Relaxed structures: Ni

In pure Ni, every Ni atom was replaced by Fe, Co or Pt. Each began in the structure of Ni, and the atoms and the lattice relaxed within its symmetry.

Ni (Fm-3m), spin-polarized, relaxed in PW91 (GPAW):
{"group": "Fm-3m", "cell": {"a": 3.519}, "sites": [["Ni", "4a", 0, 0, 0]]}

Fe (Fm-3m), relaxed in PW91 (GPAW) (doubtful):
{"group": "Fm-3m", "cell": {"a": 3.458}, "sites": [["Fe", "4a", 0, 0, 0]]}

Co (Fm-3m), spin-polarized, relaxed in PW91 (GPAW):
{"group": "Fm-3m", "cell": {"a": 3.528}, "sites": [["Co", "4a", 0, 0, 0]]}
